Relaxed structures: AgAl7

In AgAl7, one Al atom in 28 (site 1 of 4) was replaced by Ga or In. All runs used one cell of 32 atoms, in which the atoms and the lattice relaxed.

AgAl7 (R-3m), relaxed in HSE06:
{"group": "R-3m", "cell": {"a": 2.88, "c": 54.892}, "sites": [["Ag", "3a", 0, 0, 0], ["Al", "3b", 0, 0, 0.5], ["Al", "6c", 0, 0, 0.1248], ["Al", "6c", 0, 0, 0.2502], ["Al", "6c", 0, 0, 0.375]]}

AgAl7 (R-3m), relaxed in HSEsol:
{"group": "R-3m", "cell": {"a": 2.862, "c": 54.597}, "sites": [["Ag", "3a", 0, 0, 0], ["Al", "3b", 0, 0, 0.5], ["Al", "6c", 0, 0, 0.1247], ["Al", "6c", 0, 0, 0.2504], ["Al", "6c", 0, 0, 0.3747]]}

Ga substituting for Al (site 1 of 4) in AgAl7 (R-3m), 1 in 28, relaxed in r2SCAN:
{"group": "R-3m", "cell": {"a": 5.713, "c": 54.731}, "sites": [["Ag", "3b", 0, 0, 0.5], ["Ag", "9d", 0, 0.5, 0.5], ["Al", "6c", 0, 0, 0.1249], ["Al", "6c", 0, 0, 0.2499], ["Al", "6c", 0, 0, 0.3751], ["Al", "9e", 0, 0.5, 0], ["Al", "18h", 0.0001, 0.5001, 0.125], ["Al", "18h", 0.0002, 0.5001, 0.2499], ["Al", "18h", 0.0007, 0.5003, 0.3753], ["Ga", "3a", 0, 0, 0]]}

Ga substituting for Al (site 1 of 4) in AgAl7 (R-3m), 1 in 28, relaxed in PBEsol:
{"group": "R-3m", "cell": {"a": 5.743, "c": 54.571}, "sites": [["Ag", "3b", 0, 0, 0.5], ["Ag", "9d", 0, 0.5, 0.5], ["Al", "6c", 0, 0, 0.1255], ["Al", "6c", 0, 0, 0.2494], ["Al", "6c", 0, 0, 0.3754], ["Al", "9e", 0, 0.5, 0], ["Al", "18h", 0, 0.5, 0.8744], ["Al", "18h", 0.0003, 0.5001, 0.2494], ["Al", "18h", 0.0006, 0.5003, 0.3755], ["Ga", "3a", 0, 0, 0]]}

Ga substituting for Al (site 1 of 4) in AgAl7 (R-3m), 1 in 28, relaxed in HSE06:
{"group": "R-3m", "cell": {"a": 5.767, "c": 54.867}, "sites": [["Ag", "3b", 0, 0, 0.5], ["Ag", "9d", 0, 0.5, 0.5], ["Al", "6c", 0, 0, 0.1249], ["Al", "6c", 0, 0, 0.2497], ["Al", "6c", 0, 0, 0.3752], ["Al", "9e", 0, 0.5, 0], ["Al", "18h", 0, 0.5, 0.125], ["Al", "18h", 0.0004, 0.5002, 0.2498], ["Al", "18h", 0.001, 0.5005, 0.3754], ["Ga", "3a", 0, 0, 0]]}

Ga substituting for Al (site 1 of 4) in AgAl7 (R-3m), 1 in 28, relaxed in HSEsol:
{"group": "R-3m", "cell": {"a": 5.728, "c": 54.571}, "sites": [["Ag", "3b", 0, 0, 0.5], ["Ag", "9d", 0, 0.5, 0.5], ["Al", "6c", 0, 0, 0.1253], ["Al", "6c", 0, 0, 0.2496], ["Al", "6c", 0, 0, 0.3753], ["Al", "9e", 0, 0.5, 0], ["Al", "18h", 0.0001, 0.5, 0.1254], ["Al", "18h", 0.0003, 0.5001, 0.2496], ["Al", "18h", 0.0006, 0.5003, 0.3755], ["Ga", "3a", 0, 0, 0]]}

In substituting for Al (site 1 of 4) in AgAl7 (R-3m), 1 in 28, relaxed in r2SCAN:
{"group": "R-3m", "cell": {"a": 5.751, "c": 54.954}, "sites": [["Ag", "3b", 0, 0, 0.5], ["Ag", "9d", 0, 0.5, 0.5], ["Al", "6c", 0, 0, 0.1252], ["Al", "6c", 0, 0, 0.2487], ["Al", "6c", 0, 0, 0.3754], ["Al", "9e", 0, 0.5, 0], ["Al", "18h", 0.0004, 0.5002, 0.1254], ["Al", "18h", 0.0014, 0.5007, 0.2492], ["Al", "18h", 0.007, 0.5035, 0.3767], ["In", "3a", 0, 0, 0]]}

In substituting for Al (site 1 of 4) in AgAl7 (R-3m), 1 in 28, relaxed in PBEsol:
{"group": "R-3m", "cell": {"a": 5.78, "c": 54.771}, "sites": [["Ag", "3b", 0, 0, 0.5], ["Ag", "9d", 0, 0.5, 0.5], ["Al", "6c", 0, 0, 0.1258], ["Al", "6c", 0, 0, 0.2482], ["Al", "6c", 0, 0, 0.3757], ["Al", "9e", 0, 0.5, 0], ["Al", "18h", 0.0004, 0.5002, 0.126], ["Al", "18h", 0.0014, 0.5007, 0.2488], ["Al", "18h", 0.0069, 0.5034, 0.377], ["In", "3a", 0, 0, 0]]}

In substituting for Al (site 1 of 4) in AgAl7 (R-3m), 1 in 28, relaxed in HSE06:
{"group": "R-3m", "cell": {"a": 5.803, "c": 55.139}, "sites": [["Ag", "3b", 0, 0, 0.5], ["Ag", "9d", 0, 0.5, 0.5], ["Al", "6c", 0, 0, 0.1253], ["Al", "6c", 0, 0, 0.2484], ["Al", "6c", 0, 0, 0.3756], ["Al", "9e", 0, 0.5, 0], ["Al", "18h", 0.0004, 0.5002, 0.1255], ["Al", "18h", 0.0014, 0.5007, 0.2491], ["Al", "18h", 0.0074, 0.5037, 0.3769], ["In", "3a", 0, 0, 0]]}

In substituting for Al (site 1 of 4) in AgAl7 (R-3m), 1 in 28, relaxed in HSEsol:
{"group": "R-3m", "cell": {"a": 5.766, "c": 54.778}, "sites": [["Ag", "3b", 0, 0, 0.5], ["Ag", "9d", 0, 0.5, 0.5], ["Al", "6c", 0, 0, 0.1256], ["Al", "6c", 0, 0, 0.2483], ["Al", "6c", 0, 0, 0.3756], ["Al", "9e", 0, 0.5, 0], ["Al", "18h", 0.0004, 0.5002, 0.1258], ["Al", "18h", 0.0014, 0.5007, 0.2489], ["Al", "18h", 0.0069, 0.5035, 0.3769], ["In", "3a", 0, 0, 0]]}
